Crystal record: Zr2PdZn2 (P4/mbm)

The starting structure is a calculated one from the Alexandria database (agm003029671).

How was it computed?
PBEsol: plane-wave DFT (our DFT code), gave the structure
HSE06: hybrid DFT (our DFT code), at the PBEsol geometry
MACE-MPA-0: machine-learned potential, relaxed for itself
r2SCAN: meta-GGA DFT (our DFT code), relaxed for itself

Computing times, on virtual CPUs of a shared AMD EPYC server
Method | k-points | One run
PBEsol (our DFT code) | 5×5×9 | 33 s on 1 CPU
r2SCAN (our DFT code) | 5×5×9 | 32 s on 1 CPU
OFR2 (VASP) | 5×5×9 | not given
HSE06 (our DFT code) | 5×5×9 | 64 s on 8 CPUs
MACE-MPA-0 | n/a | under 1 s on 1 CPU
One run is the wall time to compute the 10-atom cell from scratch, at fixed geometry with those k-points, plus any analysis of its bands, orbitals and charges, which differs between methods.

HSE06 tends to make a metal's bands too wide and its moments too large, so a GGA is often nearer to measurement. The density of states is a broadened average over interpolated bands, and can be 20% or more from the value at the Fermi level itself.

What does the calculation predict?
Property | Method and value
Formation energy (eV/atom) | PBEsol gives −0.414, MACE-MPA-0 gives −0.361, r2SCAN gives −0.436
Volume per atom (Å³) | PBEsol gives 17.25, MACE-MPA-0 gives 18.16, r2SCAN gives 17.69
Density of states at E_F (states/eV per atom) | PBEsol gives 0.77, HSE06 gives 0.54, r2SCAN gives 0.69
Highest phonon at Γ (cm⁻¹) | PBEsol gives 269, MACE-MPA-0 gives 220, r2SCAN gives 265

It has no band gap in PBEsol. It has none in HSE06 either.

What is known of its stability?
At 0 K, PBEsol finds it unstable against strain.

Where are the atoms?
The crystal is tetragonal (P4/mbm). Its primitive cell in extended XYZ format, in Å:
10
Lattice="6.6795 0 0 0 6.6795 0 0 0 3.8671" pbc="T T T"
Zn 2.471 5.811 1.934
Zn 4.208 0.869 1.934
Zn 0.869 2.471 1.934
Zn 5.811 4.208 1.934
Zr 1.144 4.484 0
Zr 5.535 2.195 0
Zr 2.195 1.144 0
Zr 4.484 5.535 0
Pd 0 0 1.934
Pd 3.34 3.34 1.934